Computed properties of GeTiO2S (Pmm2)

GeTiO2S was built from PbTiO2S (Pmm2; itself made from PbTiO3 by substitution) by replacing Pb by Ge.

How was it computed?
Structure relaxed by LDA in our DFT code. Also run on that structure: PBE (VASP). Relaxed separately: the machine-learned potential MACE-MPA-0.

Computing times, on virtual CPUs of a shared Intel Xeon (Granite Rapids) server
Method | k-points | One run
LDA (our DFT code) | 11×9×10 | 32 s on 1 CPU
PBE (VASP) | 11×9×10 | not given
MACE-MPA-0 | n/a | under 1 s on 1 CPU
One run is the wall time to compute the 5-atom cell from scratch, at fixed geometry with those k-points, plus any analysis of its bands, orbitals and charges, which differs between methods.

A machine-learned potential finds that this structure, once disturbed, distorts and gains at least 132 meV per atom. The formation energy's elemental references include the S8 molecule.

Where are the atoms?
data_GeTiO2S
_symmetry_space_group_name_H-M 'Pmm2'
_symmetry_Int_Tables_number 25
_cell_length_a 3.719
_cell_length_b 4.866
_cell_length_c 3.89
_cell_angle_alpha 90
_cell_angle_beta 90
_cell_angle_gamma 90
loop_
_atom_site_label
_atom_site_fract_x
_atom_site_fract_y
_atom_site_fract_z
O1 0 0.5 0.4657
O2 0.5 0.5 0.0028
S1 0.5 0 0.532
Ti1 0.5 0.5 0.5577
Ge1 0 0 0.1319

Ti has 3 O at 1.73 to 1.89 and 2 S at 2.44 Å.

What does the calculation predict?
Property | LDA | MACE-MPA-0 | PBE
Band gap (eV) | 0.54 | n/a | 0.63
Formation energy (eV/atom) | −1.825 | −1.681 | n/a
Volume per atom (Å³) | 14.08 | 16.87 | n/a
Harmonic-mean hole mass (m_e) | 0.22 | n/a | n/a

In LDA the gap is indirect.

What is known of its stability?
At 0 K, MACE-MPA-0 finds it unstable, with imaginary vibration at the zone centre (down to 177i cm⁻¹).